Relaxed structures: Zr2NbV2Re

Biaxial strain was applied to Zr2NbV2Re in the (010) plane. Positive strain is tensile. Indices refer to the conventional cell of the ordered crystal (C2/m). On the hexagonal axes of the simpler crystal in which V and Nb aren't told apart, (010) is of the type {11-20}. The atoms and the rest of the lattice relaxed, so that the only stress is the imposed one.

Zr2NbV2Re (C2/m), -3% biaxial strain in the (010) plane, relaxed in PBEsol (GPAW):
{"group": "C2/m", "cell": {"a": 8.694, "b": 5.459, "c": 5.096, "beta": 124.16}, "sites": [["Nb", "2d", 0, 0.5, 0.5], ["Re", "2b", 0, 0.5, 0], ["V", "4e", 0.25, 0.25, 0], ["Zr", "4i", 0.1242, 0, 0.3729]]}

Zr2NbV2Re (C2/m), -1.5% biaxial strain in the (010) plane, relaxed in PBEsol (GPAW):
{"group": "C2/m", "cell": {"a": 8.829, "b": 5.367, "c": 5.175, "beta": 124.16}, "sites": [["Nb", "2d", 0, 0.5, 0.5], ["Re", "2b", 0, 0.5, 0], ["V", "4e", 0.25, 0.25, 0], ["Zr", "4i", 0.1243, 0, 0.3724]]}

Zr2NbV2Re (C2/m), +1.5% biaxial strain in the (010) plane, relaxed in PBEsol (GPAW):
{"group": "C2/m", "cell": {"a": 9.097, "b": 5.177, "c": 5.332, "beta": 124.16}, "sites": [["Nb", "2d", 0, 0.5, 0.5], ["Re", "2b", 0, 0.5, 0], ["V", "4e", 0.25, 0.25, 0], ["Zr", "4i", 0.1241, 0, 0.3704]]}

Zr2NbV2Re (C2/m), +3% biaxial strain in the (010) plane, relaxed in PBEsol (GPAW):
{"group": "C2/m", "cell": {"a": 9.232, "b": 5.08, "c": 5.411, "beta": 124.16}, "sites": [["Nb", "2d", 0, 0.5, 0.5], ["Re", "2b", 0, 0.5, 0], ["V", "4e", 0.25, 0.25, 0], ["Zr", "4i", 0.1239, 0, 0.3691]]}

Zr2NbV2Re (C2/m), +3% biaxial strain in the (010) plane, other dimensions held, relaxed in PBEsol (GPAW):
{"group": "C2/m", "cell": {"a": 9.232, "b": 5.272, "c": 5.411, "beta": 124.16}, "sites": [["Nb", "2d", 0, 0.5, 0.5], ["Re", "2b", 0, 0.5, 0], ["V", "4e", 0.25, 0.25, 0], ["Zr", "4i", 0.1241, 0, 0.3701]]}
